Tetragonal SrScAg2 from first principles

SrScAg2 was built from SrCaAg2 (P4/mmm) by replacing Ca by Sc.

Our DFT code relaxed the cell in r2SCAN, with our DFT code's soft PAW datasets, plane waves to 500 eV, Gaussian smearing of 0.1 eV. A copy was also relaxed with PBEsol (our DFT code).

Computing times, on virtual CPUs of a shared AMD EPYC server
Method | k-points | One run
r2SCAN (our DFT code) | 11×11×5 | 25 s on 1 CPU
PBEsol (our DFT code) | 11×11×5 | 24 s on 1 CPU
TPSS (Quantum ESPRESSO) | 11×11×5 | not given
MS-B86bl (VASP) | 11×11×5 | not given
HSE06 (our DFT code) | 9×9×4 | 34 s on 4 CPUs
HSEsol (our DFT code) | 9×9×4 | 42 s on 4 CPUs
One run is the wall time to compute the 4-atom cell from scratch, at fixed geometry with those k-points, plus any analysis of its bands, orbitals and charges, which differs between methods.

The plasma energy is the unscreened one, from the bands' slopes on the Fermi surface, which was sampled on a fine grid of its own, and not on the k-mesh. It is not the plasmon's energy, which is shifted by transitions between bands. Among metals that have been measured, Drude fits to optical data mostly come within 10% of such values for simple and noble metals. They are up to about 40% lower for transition metals and their compounds, and lower still for strongly correlated ones. The mean over directions is a root mean square. The resistivity is only the part that phonons cause in a perfect, ordered crystal, by the Boltzmann equation with harmonic phonons and no thermal expansion. In tests, half of 74 compounds measured 1.1 to 2 times r2SCAN's value, or 1.2 to 2.1 times PBEsol's, in part from their defects. A quarter measured more, carbides often several times as much, and a few about a third less than was computed. The mean over directions is the inverse of the mean conductivity, and is near a polycrystal's value.

The crystal is tetragonal (P4/mmm). Its primitive cell in POSCAR format:
SrScAg2
1.0
3.5935 0 0
0 3.5935 0
0 0 7.4936
Sc Sr Ag
1 1 2
Direct
0 0 0.5
0 0 0
0.5 0.5 0.3027
0.5 0.5 0.6973

Property | r2SCAN | PBEsol
Formation energy (eV/atom) | −0.221 | −0.238
Volume per atom (Å³) | 24.19 | 23.33
Resistivity from phonons at 300 K (mean over directions), in μΩ cm | 23.8 | 23.6
Drude plasma energy (mean over directions), in eV | 4.55 | 4.37

It has no band gap in r2SCAN. It has none in HSE06 or HSEsol either.

At 0 K, r2SCAN finds no imaginary vibration in a supercell of 128 atoms.